FePd2Ge2 (Pmma)

The starting structure is that of CuCo2Ge2 (Pmma), with Cu replaced by Fe, and Co replaced by Pd.

Method
VASP relaxed the atoms and the lattice in PBE, with PBE PAW potentials (Fe_pv, Ge_d, Pd), a 520 eV cutoff, Gaussian smearing of 0.1 eV and 7×5×2 k-points along the computed cell's own vectors. The spins are collinear and spin–orbit coupling is left out, so no moment has an orbital part. An atom's moment is the part within a sphere round it, so the atoms' moments needn't add up to the cell's. In a test, such moments on V to Ni lay typically 0.2 to 0.4 μB from measured ordered moments. In a test, a search of spin orders like the one below ended with antiparallel spins for three in four known antiferromagnets, and with parallel ones for seven in eight ferromagnets.

Computing times, on virtual CPUs of a shared server
Method | k-points | Work | Runs | Total CPU time
PBE (VASP) | 7×5×2 | 1 cell of 20 atoms, relaxed | 10 | 7.5 h
A total includes any relaxation, mostly from another method's geometry, and further runs for band edges, spin states, other properties or references, whose cells and meshes can differ.

A machine-learned potential finds that the relaxed structure, once disturbed, distorts and gains about 42 meV per atom or more. The PBE formation energy is against the pure elements, each relaxed by the same method, and has no fitted corrections. In a test on known compounds, such values lay typically 0.05 eV per atom from measured enthalpies, and over 0.18 in one case of ten. It doesn't show whether the crystal is stable against other compounds.

Structure
The crystal is orthorhombic (Pmma). Its 20-atom cell in extended XYZ format, in Å:
20
Lattice="0 -3.9296 0 -5.3903 0 0 0 0 -15.2056" pbc="T T T"
Fe -2.695 0 0
Fe 0 0 0
Fe -2.695 0 -7.603
Fe 0 0 -7.603
Ge -1.348 0 -12.336
Ge -4.043 0 -10.472
Ge -1.348 -1.965 -8.906
Ge -4.043 -1.965 -13.902
Ge -1.348 0 -4.734
Ge -4.043 0 -2.869
Ge -1.348 -1.965 -1.304
Ge -4.043 -1.965 -6.299
Pd -1.348 -1.965 -13.907
Pd -4.043 -1.965 -8.902
Pd 0 -1.965 -11.404
Pd -2.695 -1.965 -11.404
Pd -1.348 -1.965 -6.304
Pd -4.043 -1.965 -1.299
Pd 0 -1.965 -3.801
Pd -2.695 -1.965 -3.801

Spin moments in μB, in the same order of atoms:
PBE: 2.66 2.66 −2.66 −2.66 −0.02 0.02 0.07 −0.07 0.02 −0.02 −0.07 0.07 0.01 −0.01 0.00 0.00 −0.01 0.01 0.00 0.00

Results
Property | Method and value
Net spin moment of the 20-atom cell | PBE gives 0.00 μB
Formation energy | PBE gives −0.164 eV/atom
Volume | PBE gives 16.10 Å³ per atom

In PBE the state given has antiparallel spins that cancel, and no gap or one of under 0.1 eV. Its spins started with sizes of 3 μB on Fe. The cell was doubled to hold this order. The crystal was first relaxed from a start with parallel spins, and two other patterns of signs were then tried at that geometry. The lower lay 10 meV per atom of Fe below the first state, so it was relaxed in its turn and is the one given. The first had parallel spins, with a net moment of 10.36 μB for this cell. An order that wasn't tried may lie lower. The relaxation kept the symmetry of the atoms and their starting spins. Any distortions of under 0.02 Å were then averaged out.